Crystal record: GeCSe4 (Cc)

GeCSe4 was built from SiCO4 (Cc; itself made from SiO2 by substitution) by replacing Si by Ge, then replacing O by Se.

Method
We optimised the atoms and lattice with plane-wave PBE in GPAW, keeping the symmetry. We then ran the hybrid r2SCANh (VASP) on the result. For comparison we relaxed it with the machine-learned potential MACE-MPA-0.

Computing times, on virtual CPUs of a shared server
Method | k-points | One run
PBE (GPAW) | 3×3×5 | 5.2 min on 4 CPUs
r2SCANh (VASP) | 2×2×3 | not given
MACE-MPA-0 | n/a | under 1 s on 1 CPU
One run is the wall time to compute the 12-atom cell from scratch, at fixed geometry with those k-points, plus any analysis of its bands, orbitals and charges, which differs between methods.

The r2SCANh k-mesh misses a band edge, which was reached by a step of 0.35 eV along the PBE bands. The formation energy's elemental references include diamond-cubic C. In PBE, the conduction edge lies off the points of symmetry and was only roughly located, which at times puts the electron mass 10% or more off. In PBE, the valence edge lies off the points of symmetry and was only roughly located, which at times puts the hole mass 10% or more off.

Structure
data_GeCSe4
_symmetry_space_group_name_H-M 'Cc'
_symmetry_Int_Tables_number 9
_cell_length_a 13.11
_cell_length_b 9.068
_cell_length_c 5.853
_cell_angle_alpha 90
_cell_angle_beta 109.68
_cell_angle_gamma 90
loop_
_atom_site_label
_atom_site_fract_x
_atom_site_fract_y
_atom_site_fract_z
C1 0.1434 0.4131 0.3853
Se1 0.1082 0.6042 0.1996
Se2 0.2938 0.3728 0.4033
Se3 0.2984 0.0992 0.9426
Se4 0.0447 0.2533 0.2051
Ge1 0.3614 0.1411 0.6087

Properties
Property | Method and value
Band gap (eV) | PBE gives 1.20, r2SCANh gives 2.02
Formation energy (eV/atom) | PBE gives 0.259, MACE-MPA-0 gives 0.271
Volume per atom (Å³) | PBE gives 27.30, MACE-MPA-0 gives 28.64
Bulk modulus (GPa) | MACE-MPA-0 gives 13
Harmonic-mean electron mass (m_e) | PBE gives 1.284
Harmonic-mean hole mass (m_e) | PBE gives 1.01

In PBE the gap is nearly direct; the valence edge is mainly Se p; the conduction edge is mainly Se p and Ge s.

Stability
At 0 K, MACE-MPA-0 finds no imaginary vibration in a supercell of 24 atoms. In PBE it is unstable against its elements.